Cubic Cr12AlGaGe2 from first principles

Cr12AlGaGe2 was derived from Cr6GaGe (Pm-3) by replacing 50% of the Ga by Al in an ordered pattern.

Method
VASP relaxed the cell in r2SCAN, with PBE PAW potentials (Al, Cr, Ga_d, Ge_d), a 500 eV cutoff, Gaussian smearing of 0.1 eV. That geometry also served for N12 (VASP). A copy was also relaxed with PBEsol (Quantum ESPRESSO) and the machine-learned potential SevenNet-0.

Computing times, on virtual CPUs of a shared AMD EPYC server
Method | k-points | One run
r2SCAN (VASP) | 7×7×7 | not given
r2SCAN (GPAW) | 7×7×7 | 7.6 min on 8 CPUs
PBEsol (Quantum ESPRESSO) | 7×7×7 | not given
N12 (VASP) | 7×7×7 | not given
SevenNet-0 | n/a | under 1 s on 1 CPU
PBEsol+DMFT (w2dynamics) | 8×8×8 | not given
One run is the wall time to compute the 16-atom cell from scratch, at fixed geometry with those k-points, plus any analysis of its bands, orbitals and charges, which differs between methods. DMFT's k-points and times are for primitive cells, which can have fewer atoms, and one run covers its bands and all the iterations of its loop.

The properties listed below are for a state with no moment on Cr. N12 is a nonseparable gradient functional of the Minnesota family, fitted to molecules and solids. The density of states is a broadened average over interpolated bands, and can be 20% or more from the value at the Fermi level itself. The k-mesh alone can make changes of about 3% in the density of states, so its trend here is hardly resolved. A review of the runs doubts the formation energy from r2SCAN (VASP), as the reference from which the result counts may be unsound.

Structure
The crystal is cubic (Fm-3). Its primitive cell in extended XYZ format, in Å:
16
Lattice="4.5424 0 4.5424 0 4.5424 4.5424 -4.5424 0 4.5424" pbc="T T T"
Cr 1.132 0 2.274
Cr 1.132 0 6.811
Cr -1.132 0 6.811
Cr -1.132 0 2.274
Cr -2.269 1.132 4.542
Cr 2.269 1.132 4.542
Cr 2.269 3.41 9.085
Cr -2.269 3.41 9.085
Cr 0 2.274 10.217
Cr 0 2.269 5.675
Cr 0 2.269 3.41
Cr 0 2.274 7.952
Al 0 0 0
Ga 0 0 4.542
Ge -2.271 2.271 6.814
Ge 2.271 2.271 6.814

Properties
Method | Formation energy (eV/atom) | Volume per atom (Å³) | Bulk modulus (GPa) | Density of states within 0.4 eV of E_F (states/eV per atom)
r2SCAN | 0.103 | 11.72 | n/a | 0.68
PBEsol | −0.132 | 11.64 | n/a | 0.70
SevenNet-0 | −0.227 | 12.10 | 221 | n/a
N12 | n/a | n/a | n/a | 0.75

It has no band gap in r2SCAN, and the states at the Fermi level are mainly Cr d. Dynamical mean-field theory (PBEsol+DMFT in w2dynamics; U = 4.5 eV and J = 0.7 eV on Cr d) describes the paramagnet at 600 K. Such results depend on U and J. The paramagnet is a Fermi liquid. It has a mass enhancement of 1.3 and no large unscreened d moment.

Stability
At 0 K, SevenNet-0 finds no imaginary vibration at the zone centre. In r2SCAN it is unstable against its elements.